Relaxed structures: Nb2WSi3C6

One point defect at a time was put into Nb2WSi3C6: C vacancy (site 5 of 6); Si vacancy (site 1 of 3); Nb-on-W antisite. The perfect cell has 48 atoms. Its lattice was held, and the atoms relaxed.

A neutral C vacancy (site 5 of 6) in Nb2WSi3C6 (P3m1), 48-atom cell, relaxed in r2SCAN:
{"group": "P3m1", "cell": {"a": 6.37, "c": 16.391}, "sites": [["C", "1a", 0, 0, 0.1902], ["C", "1b", "1/3", "2/3", 0.0345], ["C", "1b", "1/3", "2/3", 0.7334], ["C", "1c", "2/3", "1/3", 0.3641], ["C", "1c", "2/3", "1/3", 0.8798], ["C", "3d", 0.0008, 0.5004, 0.1878], ["C", "3d", 0.1659, 0.3317, 0.8808], ["C", "3d", 0.1677, 0.3354, 0.3764], ["C", "3d", 0.3332, 0.1666, 0.0355], ["C", "3d", 0.3365, 0.1682, 0.726], ["C", "3d", 0.5016, 0.0032, 0.5487], ["Nb", "1a", 0, 0, 0.3285], ["Nb", "1c", "2/3", "1/3", 0.4901], ["Nb", "3d", 0.0076, 0.5038, 0.3208], ["Nb", "3d", 0.1492, 0.2984, 0.5091], ["Si", "1b", "1/3", "2/3", 0.1523], ["Si", "1b", "1/3", "2/3", 0.8477], ["Si", "1c", "2/3", "1/3", 0.998], ["Si", "3d", 0.166, 0.332, 0.9982], ["Si", "3d", 0.3318, 0.1659, 0.1535], ["Si", "3d", 0.3332, 0.1666, 0.8428], ["W", "1a", 0, 0, 0.6626], ["W", "3d", 0.012, 0.506, 0.6698]]}

A neutral C vacancy (site 5 of 6) in Nb2WSi3C6 (P3m1), 48-atom cell, relaxed in PBEsol:
{"group": "P3m1", "cell": {"a": 6.345, "c": 16.342}, "sites": [["C", "1a", 0, 0, 0.1909], ["C", "1b", "1/3", "2/3", 0.0348], ["C", "1b", "1/3", "2/3", 0.7337], ["C", "1c", "2/3", "1/3", 0.3633], ["C", "1c", "2/3", "1/3", 0.8796], ["C", "3d", 0.0007, 0.5004, 0.1887], ["C", "3d", 0.1657, 0.3313, 0.8809], ["C", "3d", 0.1672, 0.3345, 0.3772], ["C", "3d", 0.3334, 0.1667, 0.0359], ["C", "3d", 0.3342, 0.1671, 0.7253], ["C", "3d", 0.5016, 0.0032, 0.5481], ["Nb", "1a", 0, 0, 0.3276], ["Nb", "1c", "2/3", "1/3", 0.4888], ["Nb", "3d", 0.0086, 0.5043, 0.3211], ["Nb", "3d", 0.149, 0.2981, 0.5083], ["Si", "1b", "1/3", "2/3", 0.1529], ["Si", "1b", "1/3", "2/3", 0.8482], ["Si", "1c", "2/3", "1/3", 0.9982], ["Si", "3d", 0.1659, 0.3319, 0.9985], ["Si", "3d", 0.3321, 0.1661, 0.1542], ["Si", "3d", 0.333, 0.1665, 0.8427], ["W", "1a", 0, 0, 0.6617], ["W", "3d", 0.0124, 0.5062, 0.6691]]}

A neutral Si vacancy (site 1 of 3) in Nb2WSi3C6 (P3m1), 48-atom cell, relaxed in r2SCAN:
{"group": "P3m1", "cell": {"a": 6.37, "c": 16.391}, "sites": [["C", "1a", 0, 0, 0.1866], ["C", "1a", 0, 0, 0.5553], ["C", "1b", "1/3", "2/3", 0.0327], ["C", "1b", "1/3", "2/3", 0.7208], ["C", "1c", "2/3", "1/3", 0.3686], ["C", "1c", "2/3", "1/3", 0.882], ["C", "3d", 0.001, 0.5005, 0.1868], ["C", "3d", 0.1428, 0.2855, 0.886], ["C", "3d", 0.1668, 0.3335, 0.3688], ["C", "3d", 0.3332, 0.1666, 0.7291], ["C", "3d", 0.3352, 0.1676, 0.037], ["C", "3d", 0.5005, 0.0009, 0.5551], ["Nb", "1a", 0, 0, 0.319], ["Nb", "1c", "2/3", "1/3", 0.4968], ["Nb", "3d", 0.1666, 0.3333, 0.4965], ["Nb", "3d", 0.5001, 0.0003, 0.3192], ["Si", "1b", "1/3", "2/3", 0.1517], ["Si", "1c", "2/3", "1/3", 0.9999], ["Si", "3d", 0.1647, 0.3295, 0.9991], ["Si", "3d", 0.3338, 0.1669, 0.1528], ["Si", "3d", 0.3368, 0.1684, 0.8447], ["W", "1a", 0, 0, 0.6745], ["W", "3d", 0.0036, 0.5018, 0.6751]]}

A neutral Si vacancy (site 1 of 3) in Nb2WSi3C6 (P3m1), 48-atom cell, relaxed in PBEsol:
{"group": "P3m1", "cell": {"a": 6.345, "c": 16.342}, "sites": [["C", "1a", 0, 0, 0.1873], ["C", "1a", 0, 0, 0.5545], ["C", "1b", "1/3", "2/3", 0.0332], ["C", "1b", "1/3", "2/3", 0.7221], ["C", "1c", "2/3", "1/3", 0.3685], ["C", "1c", "2/3", "1/3", 0.882], ["C", "3d", 0.001, 0.5005, 0.1875], ["C", "3d", 0.1436, 0.2872, 0.886], ["C", "3d", 0.1667, 0.3334, 0.3685], ["C", "3d", 0.333, 0.1665, 0.7286], ["C", "3d", 0.3353, 0.1676, 0.0373], ["C", "3d", 0.5003, 0.0007, 0.5547], ["Nb", "1a", 0, 0, 0.3191], ["Nb", "1c", "2/3", "1/3", 0.4961], ["Nb", "3d", 0.1668, 0.3336, 0.4957], ["Nb", "3d", 0.5001, 0.0002, 0.3193], ["Si", "1b", "1/3", "2/3", 0.1524], ["Si", "1c", "2/3", "1/3", 0.0002], ["Si", "3d", 0.1648, 0.3296, 0.9995], ["Si", "3d", 0.3339, 0.1669, 0.1535], ["Si", "3d", 0.3373, 0.1686, 0.8446], ["W", "1a", 0, 0, 0.6738], ["W", "3d", 0.0036, 0.5018, 0.6746]]}

A neutral Nb-on-W antisite in Nb2WSi3C6 (P3m1), 48-atom cell, relaxed in r2SCAN:
{"group": "P3m1", "cell": {"a": 6.37, "c": 16.391}, "sites": [["C", "1a", 0, 0, 0.186], ["C", "1a", 0, 0, 0.5508], ["C", "1b", "1/3", "2/3", 0.0347], ["C", "1b", "1/3", "2/3", 0.7321], ["C", "1c", "2/3", "1/3", 0.3689], ["C", "1c", "2/3", "1/3", 0.8824], ["C", "3d", 0, 0.5, 0.1857], ["C", "3d", 0.1664, 0.3328, 0.8818], ["C", "3d", 0.1668, 0.3336, 0.3685], ["C", "3d", 0.3332, 0.1666, 0.0349], ["C", "3d", 0.3457, 0.1729, 0.7306], ["C", "3d", 0.5006, 0.0012, 0.5563], ["Nb", "1a", 0, 0, 0.3193], ["Nb", "1a", 0, 0, 0.6727], ["Nb", "1c", "2/3", "1/3", 0.4969], ["Nb", "3d", 0.1682, 0.3365, 0.4965], ["Nb", "3d", 0.5001, 0.0002, 0.3191], ["Si", "1b", "1/3", "2/3", 0.1522], ["Si", "1b", "1/3", "2/3", 0.8477], ["Si", "1c", "2/3", "1/3", 0.9992], ["Si", "3d", 0.1665, 0.333, 0.999], ["Si", "3d", 0.3333, 0.1667, 0.1523], ["Si", "3d", 0.3341, 0.1671, 0.8465], ["W", "3d", 0.0033, 0.5017, 0.6759]]}

A neutral Nb-on-W antisite in Nb2WSi3C6 (P3m1), 48-atom cell, relaxed in PBEsol:
{"group": "P3m1", "cell": {"a": 6.345, "c": 16.342}, "sites": [["C", "1a", 0, 0, 0.1868], ["C", "1a", 0, 0, 0.5506], ["C", "1b", "1/3", "2/3", 0.035], ["C", "1b", "1/3", "2/3", 0.7319], ["C", "1c", "2/3", "1/3", 0.3685], ["C", "1c", "2/3", "1/3", 0.8823], ["C", "3d", 0.0001, 0.5, 0.1864], ["C", "3d", 0.1664, 0.3328, 0.8819], ["C", "3d", 0.1669, 0.3337, 0.3684], ["C", "3d", 0.3332, 0.1666, 0.0352], ["C", "3d", 0.3449, 0.1725, 0.7303], ["C", "3d", 0.5007, 0.0015, 0.5557], ["Nb", "1a", 0, 0, 0.3196], ["Nb", "1a", 0, 0, 0.6725], ["Nb", "1c", "2/3", "1/3", 0.4958], ["Nb", "3d", 0.1681, 0.3363, 0.4958], ["Nb", "3d", 0.5, 0, 0.319], ["Si", "1b", "1/3", "2/3", 0.1528], ["Si", "1b", "1/3", "2/3", 0.8479], ["Si", "1c", "2/3", "1/3", 0.9995], ["Si", "3d", 0.1665, 0.333, 0.9994], ["Si", "3d", 0.3333, 0.1666, 0.153], ["Si", "3d", 0.3339, 0.1669, 0.8466], ["W", "3d", 0.0031, 0.5016, 0.6754]]}
